Relaxed structures: MgY2Ag

In MgY2Ag, every Ag atom was replaced by Cu, Rh or Au. Each began in the structure of MgY2Ag, and the atoms and the lattice relaxed within its symmetry.

MgY2Ag (P4/mmm), relaxed in optB88-vdW (VASP):
{"group": "P4/mmm", "cell": {"a": 3.707, "c": 7.286}, "sites": [["Ag", "1d", 0.5, 0.5, 0.5], ["Mg", "1c", 0.5, 0.5, 0], ["Y", "2g", 0, 0, 0.2592]]}

MgY2Ag (P4/mmm), relaxed in LAK (VASP):
{"group": "P4/mmm", "cell": {"a": 3.779, "c": 7.482}, "sites": [["Ag", "1d", 0.5, 0.5, 0.5], ["Mg", "1c", 0.5, 0.5, 0], ["Y", "2g", 0, 0, 0.258]]}

MgY2Ag (P4/mmm), relaxed in OFR2 (VASP):
{"group": "P4/mmm", "cell": {"a": 3.677, "c": 7.345}, "sites": [["Ag", "1d", 0.5, 0.5, 0.5], ["Mg", "1c", 0.5, 0.5, 0], ["Y", "2g", 0, 0, 0.2633]]}

MgY2Ag (P4/mmm), relaxed in HISS (our DFT code):
{"group": "P4/mmm", "cell": {"a": 3.748, "c": 7.392}, "sites": [["Ag", "1d", 0.5, 0.5, 0.5], ["Mg", "1c", 0.5, 0.5, 0], ["Y", "2g", 0, 0, 0.2617]]}

MgY2Ag (P4/mmm), relaxed in HSE06 (our DFT code):
{"group": "P4/mmm", "cell": {"a": 3.744, "c": 7.363}, "sites": [["Ag", "1d", 0.5, 0.5, 0.5], ["Mg", "1c", 0.5, 0.5, 0], ["Y", "2g", 0, 0, 0.2614]]}

MgY2Cu (P4/mmm), relaxed in PBEsol (our DFT code):
{"group": "P4/mmm", "cell": {"a": 3.483, "c": 7.759}, "sites": [["Cu", "1d", 0.5, 0.5, 0.5], ["Mg", "1c", 0.5, 0.5, 0], ["Y", "2g", 0, 0, 0.2888]]}

MgY2Cu (P4/mmm), relaxed in optB88-vdW (VASP):
{"group": "P4/mmm", "cell": {"a": 3.521, "c": 7.744}, "sites": [["Cu", "1d", 0.5, 0.5, 0.5], ["Mg", "1c", 0.5, 0.5, 0], ["Y", "2g", 0, 0, 0.2849]]}

MgY2Cu (P4/mmm), relaxed in LAK (VASP):
{"group": "P4/mmm", "cell": {"a": 3.579, "c": 7.872}, "sites": [["Cu", "1d", 0.5, 0.5, 0.5], ["Mg", "1c", 0.5, 0.5, 0], ["Y", "2g", 0, 0, 0.2828]]}

MgY2Cu (P4/mmm), relaxed in OFR2 (VASP):
{"group": "P4/mmm", "cell": {"a": 3.499, "c": 7.743}, "sites": [["Cu", "1d", 0.5, 0.5, 0.5], ["Mg", "1c", 0.5, 0.5, 0], ["Y", "2g", 0, 0, 0.2871]]}

MgY2Cu (P4/mmm), relaxed in HISS (our DFT code):
{"group": "P4/mmm", "cell": {"a": 3.527, "c": 8.01}, "sites": [["Cu", "1d", 0.5, 0.5, 0.5], ["Mg", "1c", 0.5, 0.5, 0], ["Y", "2g", 0, 0, 0.2883]]}

MgY2Cu (P4/mmm), relaxed in HSE06 (our DFT code):
{"group": "P4/mmm", "cell": {"a": 3.523, "c": 7.988}, "sites": [["Cu", "1d", 0.5, 0.5, 0.5], ["Mg", "1c", 0.5, 0.5, 0], ["Y", "2g", 0, 0, 0.2881]]}

MgY2Cu (P4/mmm), relaxed in LDA (SIESTA):
{"group": "P4/mmm", "cell": {"a": 3.428, "c": 7.609}, "sites": [["Cu", "1d", 0.5, 0.5, 0.5], ["Mg", "1c", 0.5, 0.5, 0], ["Y", "2g", 0, 0, 0.2879]]}

MgY2Rh (P4/mmm), relaxed in optB88-vdW (VASP):
{"group": "P4/mmm", "cell": {"a": 3.509, "c": 7.712}, "sites": [["Mg", "1c", 0.5, 0.5, 0], ["Rh", "1d", 0.5, 0.5, 0.5], ["Y", "2g", 0, 0, 0.2892]]}

MgY2Rh (P4/mmm), relaxed in LAK (VASP):
{"group": "P4/mmm", "cell": {"a": 3.566, "c": 7.781}, "sites": [["Mg", "1c", 0.5, 0.5, 0], ["Rh", "1d", 0.5, 0.5, 0.5], ["Y", "2g", 0, 0, 0.2848]]}

MgY2Rh (P4/mmm), relaxed in OFR2 (VASP):
{"group": "P4/mmm", "cell": {"a": 3.483, "c": 7.709}, "sites": [["Mg", "1c", 0.5, 0.5, 0], ["Rh", "1d", 0.5, 0.5, 0.5], ["Y", "2g", 0, 0, 0.2897]]}

MgY2Rh (P4/mmm), relaxed in HISS (our DFT code):
{"group": "P4/mmm", "cell": {"a": 3.483, "c": 7.831}, "sites": [["Mg", "1c", 0.5, 0.5, 0], ["Rh", "1d", 0.5, 0.5, 0.5], ["Y", "2g", 0, 0, 0.287]]}

MgY2Rh (P4/mmm), relaxed in HSE06 (our DFT code):
{"group": "P4/mmm", "cell": {"a": 3.496, "c": 7.775}, "sites": [["Mg", "1c", 0.5, 0.5, 0], ["Rh", "1d", 0.5, 0.5, 0.5], ["Y", "2g", 0, 0, 0.2873]]}

MgY2Rh (P4/mmm), relaxed in LDA (SIESTA):
{"group": "P4/mmm", "cell": {"a": 3.433, "c": 7.625}, "sites": [["Mg", "1c", 0.5, 0.5, 0], ["Rh", "1d", 0.5, 0.5, 0.5], ["Y", "2g", 0, 0, 0.2903]]}

MgY2Au (P4/mmm), relaxed in PBEsol (our DFT code):
{"group": "P4/mmm", "cell": {"a": 3.651, "c": 7.229}, "sites": [["Au", "1d", 0.5, 0.5, 0.5], ["Mg", "1c", 0.5, 0.5, 0], ["Y", "2g", 0, 0, 0.2671]]}

MgY2Au (P4/mmm), relaxed in optB88-vdW (VASP):
{"group": "P4/mmm", "cell": {"a": 3.688, "c": 7.227}, "sites": [["Au", "1d", 0.5, 0.5, 0.5], ["Mg", "1c", 0.5, 0.5, 0], ["Y", "2g", 0, 0, 0.2635]]}

MgY2Au (P4/mmm), relaxed in LAK (VASP):
{"group": "P4/mmm", "cell": {"a": 3.739, "c": 7.386}, "sites": [["Au", "1d", 0.5, 0.5, 0.5], ["Mg", "1c", 0.5, 0.5, 0], ["Y", "2g", 0, 0, 0.2647]]}

MgY2Au (P4/mmm), relaxed in OFR2 (VASP):
{"group": "P4/mmm", "cell": {"a": 3.652, "c": 7.288}, "sites": [["Au", "1d", 0.5, 0.5, 0.5], ["Mg", "1c", 0.5, 0.5, 0], ["Y", "2g", 0, 0, 0.2681]]}

MgY2Au (P4/mmm), relaxed in HISS (our DFT code):
{"group": "P4/mmm", "cell": {"a": 3.712, "c": 7.309}, "sites": [["Au", "1d", 0.5, 0.5, 0.5], ["Mg", "1c", 0.5, 0.5, 0], ["Y", "2g", 0, 0, 0.2674]]}

MgY2Au (P4/mmm), relaxed in HSE06 (our DFT code):
{"group": "P4/mmm", "cell": {"a": 3.711, "c": 7.274}, "sites": [["Au", "1d", 0.5, 0.5, 0.5], ["Mg", "1c", 0.5, 0.5, 0], ["Y", "2g", 0, 0, 0.2661]]}

MgY2Au (P4/mmm), relaxed in LDA (SIESTA):
{"group": "P4/mmm", "cell": {"a": 3.605, "c": 7.086}, "sites": [["Au", "1d", 0.5, 0.5, 0.5], ["Mg", "1c", 0.5, 0.5, 0], ["Y", "2g", 0, 0, 0.2661]]}

MgY2Cu (P4/mmm), held on the lattice of MgY2Ag, relaxed in r2SCAN (our DFT code):
{"group": "P4/mmm", "cell": {"a": 3.71, "c": 7.454}, "sites": [["Cu", "1d", 0.5, 0.5, 0.5], ["Mg", "1c", 0.5, 0.5, 0], ["Y", "2g", 0, 0, 0.2805]]}

MgY2Cu (P4/mmm), held on the lattice of MgY2Ag, relaxed in PBEsol (our DFT code):
{"group": "P4/mmm", "cell": {"a": 3.675, "c": 7.265}, "sites": [["Cu", "1d", 0.5, 0.5, 0.5], ["Mg", "1c", 0.5, 0.5, 0], ["Y", "2g", 0, 0, 0.2788]]}

MgY2Cu (P4/mmm), held on the lattice of MgY2Ag, relaxed in optB88-vdW (VASP):
{"group": "P4/mmm", "cell": {"a": 3.707, "c": 7.286}, "sites": [["Cu", "1d", 0.5, 0.5, 0.5], ["Mg", "1c", 0.5, 0.5, 0], ["Y", "2g", 0, 0, 0.2754]]}

MgY2Cu (P4/mmm), held on the lattice of MgY2Ag, relaxed in LAK (VASP):
{"group": "P4/mmm", "cell": {"a": 3.779, "c": 7.482}, "sites": [["Cu", "1d", 0.5, 0.5, 0.5], ["Mg", "1c", 0.5, 0.5, 0], ["Y", "2g", 0, 0, 0.274]]}

MgY2Cu (P4/mmm), held on the lattice of MgY2Ag, relaxed in OFR2 (VASP):
{"group": "P4/mmm", "cell": {"a": 3.677, "c": 7.343}, "sites": [["Cu", "1d", 0.5, 0.5, 0.5], ["Mg", "1c", 0.5, 0.5, 0], ["Y", "2g", 0, 0, 0.2788]]}

MgY2Cu (P4/mmm), held on the lattice of MgY2Ag, relaxed in HISS (our DFT code):
{"group": "P4/mmm", "cell": {"a": 3.749, "c": 7.388}, "sites": [["Cu", "1d", 0.5, 0.5, 0.5], ["Mg", "1c", 0.5, 0.5, 0], ["Y", "2g", 0, 0, 0.2749]]}

MgY2Cu (P4/mmm), held on the lattice of MgY2Ag, relaxed in HSE06 (our DFT code):
{"group": "P4/mmm", "cell": {"a": 3.744, "c": 7.363}, "sites": [["Cu", "1d", 0.5, 0.5, 0.5], ["Mg", "1c", 0.5, 0.5, 0], ["Y", "2g", 0, 0, 0.2744]]}

MgY2Cu (P4/mmm), held on the lattice of MgY2Ag, relaxed in LDA (SIESTA):
{"group": "P4/mmm", "cell": {"a": 3.624, "c": 7.15}, "sites": [["Cu", "1d", 0.5, 0.5, 0.5], ["Mg", "1c", 0.5, 0.5, 0], ["Y", "2g", 0, 0, 0.2796]]}
